Relaxed structures: HgZnS2

The amount of Cd in HgZnS2 was varied, by putting it in place of one Hg atom in cells of 32 and 16 atoms. In each cell the atoms and the lattice relaxed.

HgZnS2 (Pmc21), relaxed in N12 (VASP):
{"group": "Pmc2_1", "cell": {"a": 3.94, "b": 6.92, "c": 6.521}, "sites": [["Hg", "2a", 0, 0.171, 0.0017], ["S", "2a", 0, 0.1823, 0.6112], ["S", "2b", 0.5, 0.3562, 0.1502], ["Zn", "2b", 0.5, 0.3379, 0.5058]]}

HgZnS2 (Pmc21), relaxed in r2SCAN+rVV10+SOC (our DFT code):
{"group": "Pmc2_1", "cell": {"a": 3.925, "b": 6.898, "c": 6.529}, "sites": [["Hg", "2a", 0, 0.1737, 0.9979], ["S", "2a", 0, 0.1794, 0.6112], ["S", "2b", 0.5, 0.3559, 0.152], ["Zn", "2b", 0.5, 0.337, 0.5078]]}

Cd substituting for Hg in HgZnS2 (Pmc21), 12.5% Cd, relaxed in HSE06 (our DFT code):
32
Lattice="0 6.9612 6.5653 0 -6.9631 6.5673 7.9586 -0.0009 6.5663" pbc="T T T"
Hg 0 -1.186 3.294
S 0 1.26 4.042
S 1.989 -2.461 4.259
Hg 0 -5.768 6.569
Zn 1.988 -2.353 6.613
Cd 0 1.196 6.589
Hg 3.979 1.198 6.571
Zn 1.99 4.612 6.613
S 3.979 -1.257 7.303
S 0 -1.25 7.298
S 0 5.706 7.307
S 1.989 -4.506 7.544
S 1.981 2.454 7.536
S 5.969 2.456 7.543
Hg 0 -1.201 9.849
Zn 1.986 -4.616 9.898
Zn 5.967 -4.613 9.891
Hg 3.98 -1.2 9.854
Zn 1.991 2.349 9.89
Zn 5.973 2.346 9.897
Hg 3.979 5.762 9.853
S 3.979 -5.708 10.586
S 0 1.254 10.584
S 3.98 1.254 10.585
S 1.989 -2.46 10.825
S 5.97 -2.462 10.825
S 5.97 4.502 10.824
Hg 3.98 1.197 13.137
Zn 5.971 -2.354 13.179
Zn 5.969 4.611 13.18
S 3.98 -1.258 13.869
S 5.978 2.453 14.103

Cd substituting for Hg in HgZnS2 (Pmc21), 12.5% Cd, relaxed in PBEsol (our DFT code):
32
Lattice="0 6.8926 6.5062 0 -6.8947 6.5085 7.8521 -0.0011 6.5074" pbc="T T T"
Hg 0 -1.177 3.259
S 0 1.251 4.003
S 1.963 -2.451 4.234
Hg 0 -5.708 6.503
Cd 0 1.187 6.523
Hg 3.926 1.188 6.503
Zn 1.962 -2.331 6.556
Zn 1.961 4.564 6.556
S 0 -1.236 7.221
S 3.927 -1.249 7.228
S 0 5.648 7.235
S 1.963 -4.448 7.491
S 1.951 2.44 7.481
S 5.889 2.446 7.49
Hg 0 -1.19 9.75
Zn 1.958 -4.569 9.813
Zn 5.888 -4.568 9.804
Hg 3.927 -1.19 9.757
Zn 1.964 2.326 9.803
Zn 5.894 2.324 9.812
Hg 3.925 5.704 9.756
S 3.926 -5.649 10.482
S 0 1.245 10.481
S 3.926 1.245 10.481
S 5.89 -2.452 10.741
S 1.962 -2.448 10.742
S 5.891 4.445 10.741
Hg 3.926 1.187 13.011
Zn 5.891 -2.332 13.064
Zn 5.891 4.563 13.063
S 3.925 -1.25 13.736
S 5.901 2.439 13.988

Cd substituting for Hg in HgZnS2 (Pmc21), 12.5% Cd, relaxed in r2SCAN (our DFT code):
32
Lattice="0 6.9521 6.5584 0 -6.9543 6.5607 7.901 -0.0011 6.5595" pbc="T T T"
Hg 0 -1.185 3.282
S 0 1.263 4.036
S 1.974 -2.48 4.274
Hg 0 -5.757 6.55
Zn 1.973 -2.353 6.608
Cd 0 1.2 6.58
Hg 3.955 1.201 6.553
Zn 1.975 4.601 6.609
S 3.951 -1.261 7.282
S 0 -1.247 7.275
S 0 5.694 7.288
S 1.965 2.468 7.545
S 1.973 -4.478 7.558
S 5.928 2.475 7.556
Hg 0 -1.205 9.827
Hg 3.952 -1.202 9.833
Hg 3.949 5.751 9.832
Zn 1.969 -4.607 9.892
Zn 5.924 -4.605 9.882
Zn 1.977 2.349 9.88
Zn 5.932 2.346 9.891
S 3.95 -5.696 10.562
S 0 1.257 10.559
S 3.951 1.257 10.561
S 1.975 -2.477 10.834
S 5.927 -2.481 10.833
S 5.926 4.476 10.833
Hg 3.946 1.199 13.112
Zn 5.928 -2.354 13.168
Zn 5.926 4.6 13.169
S 3.95 -1.262 13.842
S 5.936 2.467 14.105

Cd substituting for Hg in HgZnS2 (Pmc21), 12.5% Cd, relaxed in N12 (VASP):
32
Lattice="0 6.9114 6.5153 0 -6.913 6.517 7.8741 -0.0008 6.5161" pbc="T T T"
Hg 0 -1.173 3.276
S 0 1.262 4.015
S 1.968 -2.464 4.238
Hg 0 -5.727 6.512
Cd 0 1.19 6.542
Hg 3.942 1.19 6.52
Zn 1.968 -2.337 6.561
Zn 1.965 4.575 6.564
S 3.938 -1.261 7.235
S 0 -1.241 7.221
S 0 5.656 7.246
S 1.965 -4.453 7.503
S 1.955 2.448 7.486
S 5.909 2.459 7.502
Zn 1.963 -4.58 9.827
Zn 5.905 -4.579 9.809
Hg 0 -1.194 9.761
Hg 3.938 -1.191 9.778
Zn 1.969 2.333 9.808
Zn 5.911 2.332 9.827
Hg 3.936 5.721 9.777
S 3.938 -5.655 10.493
S 0 1.255 10.487
S 3.936 1.257 10.492
S 1.966 -2.459 10.757
S 5.906 -2.465 10.754
S 5.908 4.453 10.756
Hg 3.932 1.189 13.036
Zn 5.907 -2.338 13.077
Zn 5.909 4.574 13.08
S 3.936 -1.261 13.752
S 5.919 2.447 14.002

Cd substituting for Hg in HgZnS2 (Pmc21), 12.5% Cd, relaxed in r2SCAN+rVV10+SOC (our DFT code):
32
Lattice="0 6.9003 6.5237 0 -6.9028 6.5263 7.8467 -0.0012 6.525" pbc="T T T"
Hg 0 -1.182 3.256
S 0 1.244 4.014
S 1.96 -2.457 4.252
Hg 0 -5.707 6.509
Cd 0 1.193 6.543
Hg 3.924 1.198 6.51
Zn 1.961 -2.332 6.576
Zn 1.962 4.575 6.575
S 0 -1.237 7.245
S 3.923 -1.241 7.248
S 0 5.663 7.253
S 1.961 -4.45 7.517
S 1.956 2.451 7.509
S 5.885 2.451 7.515
Zn 1.956 -4.579 9.841
Zn 5.882 -4.575 9.833
Hg 0 -1.202 9.772
Hg 3.926 -1.201 9.773
Zn 1.964 2.326 9.832
Zn 5.891 2.322 9.839
Hg 3.921 5.701 9.772
S 3.923 -5.665 10.511
S 0 1.238 10.508
S 3.924 1.237 10.509
S 1.962 -2.456 10.777
S 5.887 -2.459 10.777
S 5.885 4.445 10.775
Hg 3.922 1.197 13.035
Zn 5.886 -2.334 13.101
Zn 5.885 4.574 13.1
S 3.924 -1.242 13.773
S 5.891 2.45 14.034

Cd substituting for Hg in HgZnS2 (Pmc21), 12.5% Cd, relaxed in LDA (CP2K):
32
Lattice="0 6.8395 6.4602 0 -6.8422 6.4631 7.7753 -0.0013 6.4617" pbc="T T T"
Hg 0 -1.164 3.234
S 0 1.246 3.966
S 1.943 -2.435 4.207
Hg 0 -5.671 6.46
Zn 1.944 -2.316 6.507
Cd 0 1.17 6.476
Hg 3.887 1.172 6.458
Zn 1.944 4.528 6.507
S 0 -1.24 7.173
S 3.888 -1.245 7.177
S 0 5.598 7.182
S 1.945 -4.411 7.44
S 1.936 2.427 7.433
S 5.831 2.43 7.439
Zn 1.941 -4.532 9.74
Zn 5.83 -4.531 9.735
Hg 0 -1.174 9.685
Hg 3.888 -1.175 9.69
Zn 1.945 2.31 9.733
Zn 5.834 2.309 9.738
Hg 3.887 5.666 9.688
S 3.887 -5.6 10.408
S 0 1.241 10.409
S 3.888 1.241 10.407
S 1.943 -2.434 10.669
S 5.832 -2.437 10.669
S 5.832 4.407 10.668
Hg 3.888 1.171 12.92
Zn 5.832 -2.318 12.969
Zn 5.831 4.527 12.968
S 3.888 -1.246 13.639
S 5.839 2.426 13.895

Cd substituting for Hg in HgZnS2 (Pmc21), 25% Cd, relaxed in HSE06 (our DFT code):
16
Lattice="-3.9781 0.0018 -6.562 3.9781 0.0018 -6.562 3.9781 -6.9623 0.0019" pbc="T T T"
Zn 1.994 -4.61 -9.8
Hg 0 -1.181 -9.834
S 3.978 -5.698 -9.084
S 1.988 -2.456 -8.869
Hg 0 -5.764 -6.558
Cd 3.978 -5.765 -6.538
Zn -1.987 -2.351 -6.514
Zn 1.987 -2.351 -6.514
S 3.978 -1.255 -5.823
S 0 -1.248 -5.831
S 1.996 -4.509 -5.591
S 5.961 -4.509 -5.591
Hg 0 -1.2 -3.279
Zn 1.984 -4.612 -3.238
S 3.978 -5.706 -2.548
S 1.99 -2.458 -2.307

Cd substituting for Hg in HgZnS2 (Pmc21), 25% Cd, relaxed in PBEsol (our DFT code):
16
Lattice="-3.9245 0.0021 -6.5022 3.9245 0.0021 -6.5022 3.9245 -6.8925 0.0022" pbc="T T T"
S 1.954 -4.45 -12.029
Zn 1.969 -4.563 -9.707
Hg 0 -1.171 -9.75
S 3.925 -5.637 -9.004
S 1.962 -2.445 -8.775
Hg 0 -5.703 -6.507
Cd 3.925 -5.702 -6.483
Zn -1.961 -2.329 -6.452
Zn 1.961 -2.329 -6.452
S 0 -1.235 -5.79
S 3.925 -1.245 -5.777
S 1.971 -4.452 -5.527
Hg 0 -1.189 -3.261
Zn 1.956 -4.565 -3.205
S 3.925 -5.645 -2.534
S 1.962 -2.447 -2.273

Cd substituting for Hg in HgZnS2 (Pmc21), 25% Cd, relaxed in r2SCAN (our DFT code):
16
Lattice="-3.9496 0.0021 -6.5536 3.9496 0.0021 -6.5536 3.9496 -6.952 0.0022" pbc="T T T"
S 1.968 -4.481 -12.119
Zn 1.982 -4.601 -9.785
Hg 0 -1.178 -9.831
S 3.95 -5.682 -9.075
S 1.972 -2.474 -8.839
Hg 0 -5.752 -6.564
Cd 3.95 -5.749 -6.53
Zn -1.971 -2.351 -6.504
Zn 1.971 -2.351 -6.504
S 3.95 -1.259 -5.828
S 0 -1.245 -5.838
S 1.982 -4.483 -5.566
Hg 0 -1.205 -3.286
Zn 1.968 -4.603 -3.231
S 3.95 -5.693 -2.56
S 1.978 -2.476 -2.286

Cd substituting for Hg in HgZnS2 (Pmc21), 25% Cd, relaxed in N12 (VASP):
16
Lattice="-3.9344 0.0016 -6.5093 3.9344 0.0016 -6.5093 3.9344 -6.9081 0.0017" pbc="T T T"
Zn 1.971 -4.574 -9.722
Hg 0 -1.176 -9.74
S 3.934 -5.642 -9.016
S 1.972 -2.458 -8.783
Hg 0 -5.714 -6.506
Cd 3.934 -5.717 -6.491
Zn -1.971 -2.336 -6.461
Zn 1.971 -2.336 -6.461
S 3.934 -1.253 -5.779
S 0 -1.242 -5.809
S 1.982 -4.459 -5.534
S 5.887 -4.459 -5.534
Hg 0 -1.191 -3.271
Zn 1.963 -4.575 -3.212
S 3.934 -5.653 -2.539
S 1.962 -2.459 -2.274

Cd substituting for Hg in HgZnS2 (Pmc21), 25% Cd, relaxed in r2SCAN+rVV10+SOC (our DFT code):
16
Lattice="-3.9228 0.0023 -6.521 3.9228 0.0023 -6.521 3.9228 -6.9037 0.0024" pbc="T T T"
S 1.959 -4.45 -12.057
Hg 0 -1.174 -9.792
Zn 1.97 -4.573 -9.734
S 3.923 -5.653 -9.029
S 1.957 -2.452 -8.795
Hg 0 -5.706 -6.539
Cd 3.923 -5.707 -6.499
Zn -1.958 -2.329 -6.47
Zn 1.958 -2.329 -6.47
S 0 -1.234 -5.8
S 3.923 -1.239 -5.797
S 1.964 -4.452 -5.536
Hg 0 -1.202 -3.272
Zn 1.953 -4.575 -3.213
S 3.923 -5.662 -2.544
S 1.965 -2.455 -2.274

Cd substituting for Hg in HgZnS2 (Pmc21), 25% Cd, relaxed in LDA (CP2K):
16
Lattice="-3.887 0.0025 -6.4587 3.887 0.0025 -6.4587 3.887 -6.8413 0.0027" pbc="T T T"
S 1.938 -4.41 -11.944
Hg 0 -1.157 -9.688
Zn 1.948 -4.526 -9.645
S 3.887 -5.589 -8.952
S 1.942 -2.429 -8.713
Hg 0 -5.666 -6.46
Cd 3.887 -5.669 -6.442
Zn -1.942 -2.313 -6.413
Zn 1.942 -2.313 -6.413
S 0 -1.237 -5.746
S 3.887 -1.241 -5.741
S 1.949 -4.412 -5.485
Zn 1.939 -4.528 -3.186
Hg 0 -1.172 -3.233
S 3.887 -5.596 -2.514
S 1.945 -2.431 -2.255
